Relaxed structures: VRh3

A uniaxial stress strained VRh3 along [001]. Positive strain is tensile. The atoms and the rest of the lattice relaxed, so that the only stress is the imposed one.

VRh3 (Pm-3m), relaxed in optB88-vdW (VASP):
{"group": "Pm-3m", "cell": {"a": 3.799}, "sites": [["Rh", "3c", 0, 0.5, 0.5], ["V", "1a", 0, 0, 0]]}

VRh3 (Pm-3m), relaxed in SCAN (VASP):
{"group": "Pm-3m", "cell": {"a": 3.753}, "sites": [["Rh", "3c", 0, 0.5, 0.5], ["V", "1a", 0, 0, 0]]}

VRh3 (Pm-3m), relaxed in MS1 (VASP):
{"group": "Pm-3m", "cell": {"a": 3.767}, "sites": [["Rh", "3c", 0, 0.5, 0.5], ["V", "1a", 0, 0, 0]]}

VRh3 (Pm-3m), -2.4% uniaxial strain along [001], relaxed in r2SCAN (our DFT code):
{"group": "P4/mmm", "cell": {"a": 3.803, "c": 3.683}, "sites": [["Rh", "1c", 0.5, 0.5, 0], ["Rh", "2e", 0, 0.5, 0.5], ["V", "1a", 0, 0, 0]]}

VRh3 (Pm-3m), -2.4% uniaxial strain along [001], relaxed in PBEsol (our DFT code):
{"group": "P4/mmm", "cell": {"a": 3.784, "c": 3.665}, "sites": [["Rh", "1c", 0.5, 0.5, 0], ["Rh", "2e", 0, 0.5, 0.5], ["V", "1a", 0, 0, 0]]}

VRh3 (Pm-3m), -2.4% uniaxial strain along [001], relaxed in optB88-vdW (VASP):
{"group": "P4/mmm", "cell": {"a": 3.829, "c": 3.708}, "sites": [["Rh", "1c", 0.5, 0.5, 0], ["Rh", "2e", 0, 0.5, 0.5], ["V", "1a", 0, 0, 0]]}

VRh3 (Pm-3m), -2.4% uniaxial strain along [001], relaxed in SCAN (VASP):
{"group": "P4/mmm", "cell": {"a": 3.782, "c": 3.662}, "sites": [["Rh", "1c", 0.5, 0.5, 0], ["Rh", "2e", 0, 0.5, 0.5], ["V", "1a", 0, 0, 0]]}

VRh3 (Pm-3m), -2.4% uniaxial strain along [001], relaxed in MS1 (VASP):
{"group": "P4/mmm", "cell": {"a": 3.795, "c": 3.677}, "sites": [["Rh", "1c", 0.5, 0.5, 0], ["Rh", "2e", 0, 0.5, 0.5], ["V", "1a", 0, 0, 0]]}

VRh3 (Pm-3m), -2.4% uniaxial strain along [001], relaxed in HISS (our DFT code):
{"group": "P4/mmm", "cell": {"a": 3.768, "c": 3.649}, "sites": [["Rh", "1c", 0.5, 0.5, 0], ["Rh", "2e", 0, 0.5, 0.5], ["V", "1a", 0, 0, 0]]}

VRh3 (Pm-3m), -2.4% uniaxial strain along [001], relaxed in HSE06 (our DFT code):
{"group": "P4/mmm", "cell": {"a": 3.781, "c": 3.662}, "sites": [["Rh", "1c", 0.5, 0.5, 0], ["Rh", "2e", 0, 0.5, 0.5], ["V", "1a", 0, 0, 0]]}

VRh3 (Pm-3m), -2.4% uniaxial strain along [001], relaxed in LDA (SIESTA):
{"group": "P4/mmm", "cell": {"a": 3.766, "c": 3.646}, "sites": [["Rh", "1c", 0.5, 0.5, 0], ["Rh", "2e", 0, 0.5, 0.5], ["V", "1a", 0, 0, 0]]}

VRh3 (Pm-3m), -1.2% uniaxial strain along [001], relaxed in r2SCAN (our DFT code):
{"group": "P4/mmm", "cell": {"a": 3.788, "c": 3.728}, "sites": [["Rh", "1c", 0.5, 0.5, 0], ["Rh", "2e", 0, 0.5, 0.5], ["V", "1a", 0, 0, 0]]}

VRh3 (Pm-3m), -1.2% uniaxial strain along [001], relaxed in PBEsol (our DFT code):
{"group": "P4/mmm", "cell": {"a": 3.769, "c": 3.71}, "sites": [["Rh", "1c", 0.5, 0.5, 0], ["Rh", "2e", 0, 0.5, 0.5], ["V", "1a", 0, 0, 0]]}

VRh3 (Pm-3m), -1.2% uniaxial strain along [001], relaxed in optB88-vdW (VASP):
{"group": "P4/mmm", "cell": {"a": 3.814, "c": 3.754}, "sites": [["Rh", "1c", 0.5, 0.5, 0], ["Rh", "2e", 0, 0.5, 0.5], ["V", "1a", 0, 0, 0]]}

VRh3 (Pm-3m), -1.2% uniaxial strain along [001], relaxed in SCAN (VASP):
{"group": "P4/mmm", "cell": {"a": 3.768, "c": 3.708}, "sites": [["Rh", "1c", 0.5, 0.5, 0], ["Rh", "2e", 0, 0.5, 0.5], ["V", "1a", 0, 0, 0]]}

VRh3 (Pm-3m), -1.2% uniaxial strain along [001], relaxed in MS1 (VASP):
{"group": "P4/mmm", "cell": {"a": 3.78, "c": 3.722}, "sites": [["Rh", "1c", 0.5, 0.5, 0], ["Rh", "2e", 0, 0.5, 0.5], ["V", "1a", 0, 0, 0]]}

VRh3 (Pm-3m), -1.2% uniaxial strain along [001], relaxed in HISS (our DFT code):
{"group": "P4/mmm", "cell": {"a": 3.753, "c": 3.694}, "sites": [["Rh", "1c", 0.5, 0.5, 0], ["Rh", "2e", 0, 0.5, 0.5], ["V", "1a", 0, 0, 0]]}

VRh3 (Pm-3m), -1.2% uniaxial strain along [001], relaxed in HSE06 (our DFT code):
{"group": "P4/mmm", "cell": {"a": 3.766, "c": 3.707}, "sites": [["Rh", "1c", 0.5, 0.5, 0], ["Rh", "2e", 0, 0.5, 0.5], ["V", "1a", 0, 0, 0]]}

VRh3 (Pm-3m), -1.2% uniaxial strain along [001], relaxed in LDA (SIESTA):
{"group": "P4/mmm", "cell": {"a": 3.75, "c": 3.691}, "sites": [["Rh", "1c", 0.5, 0.5, 0], ["Rh", "2e", 0, 0.5, 0.5], ["V", "1a", 0, 0, 0]]}

VRh3 (Pm-3m), +1.2% uniaxial strain along [001], relaxed in r2SCAN (our DFT code):
{"group": "P4/mmm", "cell": {"a": 3.76, "c": 3.819}, "sites": [["Rh", "1c", 0.5, 0.5, 0], ["Rh", "2e", 0, 0.5, 0.5], ["V", "1a", 0, 0, 0]]}

VRh3 (Pm-3m), +1.2% uniaxial strain along [001], relaxed in PBEsol (our DFT code):
{"group": "P4/mmm", "cell": {"a": 3.742, "c": 3.8}, "sites": [["Rh", "1c", 0.5, 0.5, 0], ["Rh", "2e", 0, 0.5, 0.5], ["V", "1a", 0, 0, 0]]}

VRh3 (Pm-3m), +1.2% uniaxial strain along [001], relaxed in optB88-vdW (VASP):
{"group": "P4/mmm", "cell": {"a": 3.786, "c": 3.845}, "sites": [["Rh", "1c", 0.5, 0.5, 0], ["Rh", "2e", 0, 0.5, 0.5], ["V", "1a", 0, 0, 0]]}

VRh3 (Pm-3m), +1.2% uniaxial strain along [001], relaxed in SCAN (VASP):
{"group": "P4/mmm", "cell": {"a": 3.738, "c": 3.798}, "sites": [["Rh", "1c", 0.5, 0.5, 0], ["Rh", "2e", 0, 0.5, 0.5], ["V", "1a", 0, 0, 0]]}

VRh3 (Pm-3m), +1.2% uniaxial strain along [001], relaxed in MS1 (VASP):
{"group": "P4/mmm", "cell": {"a": 3.754, "c": 3.812}, "sites": [["Rh", "1c", 0.5, 0.5, 0], ["Rh", "2e", 0, 0.5, 0.5], ["V", "1a", 0, 0, 0]]}

VRh3 (Pm-3m), +1.2% uniaxial strain along [001], relaxed in HISS (our DFT code):
{"group": "P4/mmm", "cell": {"a": 3.725, "c": 3.784}, "sites": [["Rh", "1c", 0.5, 0.5, 0], ["Rh", "2e", 0, 0.5, 0.5], ["V", "1a", 0, 0, 0]]}

VRh3 (Pm-3m), +1.2% uniaxial strain along [001], relaxed in HSE06 (our DFT code):
{"group": "P4/mmm", "cell": {"a": 3.739, "c": 3.797}, "sites": [["Rh", "1c", 0.5, 0.5, 0], ["Rh", "2e", 0, 0.5, 0.5], ["V", "1a", 0, 0, 0]]}

VRh3 (Pm-3m), +1.2% uniaxial strain along [001], relaxed in LDA (SIESTA):
{"group": "P4/mmm", "cell": {"a": 3.722, "c": 3.781}, "sites": [["Rh", "1c", 0.5, 0.5, 0], ["Rh", "2e", 0, 0.5, 0.5], ["V", "1a", 0, 0, 0]]}

VRh3 (Pm-3m), +2.4% uniaxial strain along [001], relaxed in r2SCAN (our DFT code):
{"group": "P4/mmm", "cell": {"a": 3.748, "c": 3.864}, "sites": [["Rh", "1c", 0.5, 0.5, 0], ["Rh", "2e", 0, 0.5, 0.5], ["V", "1a", 0, 0, 0]]}

VRh3 (Pm-3m), +2.4% uniaxial strain along [001], relaxed in PBEsol (our DFT code):
{"group": "P4/mmm", "cell": {"a": 3.729, "c": 3.845}, "sites": [["Rh", "1c", 0.5, 0.5, 0], ["Rh", "2e", 0, 0.5, 0.5], ["V", "1a", 0, 0, 0]]}

VRh3 (Pm-3m), +2.4% uniaxial strain along [001], relaxed in optB88-vdW (VASP):
{"group": "P4/mmm", "cell": {"a": 3.773, "c": 3.891}, "sites": [["Rh", "1c", 0.5, 0.5, 0], ["Rh", "2e", 0, 0.5, 0.5], ["V", "1a", 0, 0, 0]]}

VRh3 (Pm-3m), +2.4% uniaxial strain along [001], relaxed in SCAN (VASP):
{"group": "P4/mmm", "cell": {"a": 3.726, "c": 3.843}, "sites": [["Rh", "1c", 0.5, 0.5, 0], ["Rh", "2e", 0, 0.5, 0.5], ["V", "1a", 0, 0, 0]]}

VRh3 (Pm-3m), +2.4% uniaxial strain along [001], relaxed in MS1 (VASP):
{"group": "P4/mmm", "cell": {"a": 3.742, "c": 3.858}, "sites": [["Rh", "1c", 0.5, 0.5, 0], ["Rh", "2e", 0, 0.5, 0.5], ["V", "1a", 0, 0, 0]]}

VRh3 (Pm-3m), +2.4% uniaxial strain along [001], relaxed in HISS (our DFT code):
{"group": "P4/mmm", "cell": {"a": 3.713, "c": 3.829}, "sites": [["Rh", "1c", 0.5, 0.5, 0], ["Rh", "2e", 0, 0.5, 0.5], ["V", "1a", 0, 0, 0]]}

VRh3 (Pm-3m), +2.4% uniaxial strain along [001], relaxed in HSE06 (our DFT code):
{"group": "P4/mmm", "cell": {"a": 3.726, "c": 3.842}, "sites": [["Rh", "1c", 0.5, 0.5, 0], ["Rh", "2e", 0, 0.5, 0.5], ["V", "1a", 0, 0, 0]]}

VRh3 (Pm-3m), +2.4% uniaxial strain along [001], relaxed in LDA (SIESTA):
{"group": "P4/mmm", "cell": {"a": 3.709, "c": 3.826}, "sites": [["Rh", "1c", 0.5, 0.5, 0], ["Rh", "2e", 0, 0.5, 0.5], ["V", "1a", 0, 0, 0]]}

VRh3 (Pm-3m), +2.4% uniaxial strain along [001], other dimensions held, relaxed in r2SCAN (our DFT code):
{"group": "P4/mmm", "cell": {"a": 3.774, "c": 3.864}, "sites": [["Rh", "1c", 0.5, 0.5, 0], ["Rh", "2e", 0, 0.5, 0.5], ["V", "1a", 0, 0, 0]]}

VRh3 (Pm-3m), +2.4% uniaxial strain along [001], other dimensions held, relaxed in PBEsol (our DFT code):
{"group": "P4/mmm", "cell": {"a": 3.755, "c": 3.845}, "sites": [["Rh", "1c", 0.5, 0.5, 0], ["Rh", "2e", 0, 0.5, 0.5], ["V", "1a", 0, 0, 0]]}

VRh3 (Pm-3m), +2.4% uniaxial strain along [001], other dimensions held, relaxed in optB88-vdW (VASP):
{"group": "P4/mmm", "cell": {"a": 3.799, "c": 3.891}, "sites": [["Rh", "1c", 0.5, 0.5, 0], ["Rh", "2e", 0, 0.5, 0.5], ["V", "1a", 0, 0, 0]]}

VRh3 (Pm-3m), +2.4% uniaxial strain along [001], other dimensions held, relaxed in SCAN (VASP):
{"group": "P4/mmm", "cell": {"a": 3.753, "c": 3.843}, "sites": [["Rh", "1c", 0.5, 0.5, 0], ["Rh", "2e", 0, 0.5, 0.5], ["V", "1a", 0, 0, 0]]}

VRh3 (Pm-3m), +2.4% uniaxial strain along [001], other dimensions held, relaxed in MS1 (VASP):
{"group": "P4/mmm", "cell": {"a": 3.767, "c": 3.858}, "sites": [["Rh", "1c", 0.5, 0.5, 0], ["Rh", "2e", 0, 0.5, 0.5], ["V", "1a", 0, 0, 0]]}

VRh3 (Pm-3m), +2.4% uniaxial strain along [001], other dimensions held, relaxed in HISS (our DFT code):
{"group": "P4/mmm", "cell": {"a": 3.739, "c": 3.829}, "sites": [["Rh", "1c", 0.5, 0.5, 0], ["Rh", "2e", 0, 0.5, 0.5], ["V", "1a", 0, 0, 0]]}

VRh3 (Pm-3m), +2.4% uniaxial strain along [001], other dimensions held, relaxed in HSE06 (our DFT code):
{"group": "P4/mmm", "cell": {"a": 3.752, "c": 3.842}, "sites": [["Rh", "1c", 0.5, 0.5, 0], ["Rh", "2e", 0, 0.5, 0.5], ["V", "1a", 0, 0, 0]]}

VRh3 (Pm-3m), +2.4% uniaxial strain along [001], other dimensions held, relaxed in LDA (SIESTA):
{"group": "P4/mmm", "cell": {"a": 3.736, "c": 3.826}, "sites": [["Rh", "1c", 0.5, 0.5, 0], ["Rh", "2e", 0, 0.5, 0.5], ["V", "1a", 0, 0, 0]]}
